Computed properties of HfV2C3 (Immm)

This crystal was built from HfC (Fm-3m) by replacing 66.7% of the Hf by V in an ordered pattern.

PBEsol: plane-wave DFT (GPAW), gave the structure
PET-OMat-S: machine-learned potential, relaxed for itself

Computing times, on virtual CPUs of a shared server
Method | k-points | One run
PBEsol (GPAW) | 12×12×12 | 3.2 min on 6 CPUs
PET-OMat-S | n/a | under 1 s on 1 CPU
One run is the wall time to compute the 6-atom cell from scratch, at fixed geometry with those k-points, plus any analysis of its bands, orbitals and charges, which differs between methods.

The formation energy's elemental references include diamond-cubic C. The plasma energy is the unscreened one, from the bands' slopes on the Fermi surface, which was sampled on a fine grid of its own, and not on the k-mesh. It is not the plasmon's energy, which is shifted by transitions between bands. Among metals that have been measured, Drude fits to optical data mostly come within 10% of such values for simple and noble metals. They are up to about 40% lower for transition metals and their compounds, and lower still for strongly correlated ones. The mean over directions is a root mean square. Spin-orbit coupling can matter with Hf: in tests on metals with 5d elements, it lowered the plasma energy by 5% typically and 17% at most. The product ρλ of resistivity and mean free path follows from the Fermi surface alone, which was sampled on a fine grid of its own, and not on the k-mesh. It assumes one mean free path λ for all electrons, and gives neither ρ nor λ by itself. The smaller it is, the less resistivity a thin film's or wire's surfaces add. As a guide to real films it is rough: among metals that have been measured, fits to resistivity against thickness match it for some, and are larger for most, at times tenfold. The mean over directions is a harmonic one. Spin-orbit coupling can matter with Hf: in tests on W and Pt, it raised ρλ by 10 to 25%.

data_HfV2C3
_symmetry_space_group_name_H-M 'Immm'
_symmetry_Int_Tables_number 71
_cell_length_a 3.041
_cell_length_b 4.345
_cell_length_c 9.082
_cell_angle_alpha 90
_cell_angle_beta 90
_cell_angle_gamma 90
loop_
_atom_site_label
_atom_site_fract_x
_atom_site_fract_y
_atom_site_fract_z
C1 0 0.5 0.1783
C2 0.5 0 0
V1 0 0 0.164
Hf1 0 0 0.5

At 0 K, PET-OMat-S finds no imaginary vibration in a supercell of 48 atoms. Its PBEsol energy of mixing from HfC and VC in the Fm-3m structure is +121 meV/atom.

Formation energy (eV/atom): PBEsol gives −0.535, PET-OMat-S gives −0.544
Volume per atom (Å³): PBEsol gives 10.00, PET-OMat-S gives 10.20
Drude plasma energy (mean over directions), in eV: PBEsol gives 4.69
Resistivity times mean free path, ρλ (mean over directions), in 10⁻¹⁶ Ω m²: PBEsol gives 10.3

It has no band gap in PBEsol, and the states at the Fermi level are mainly V d.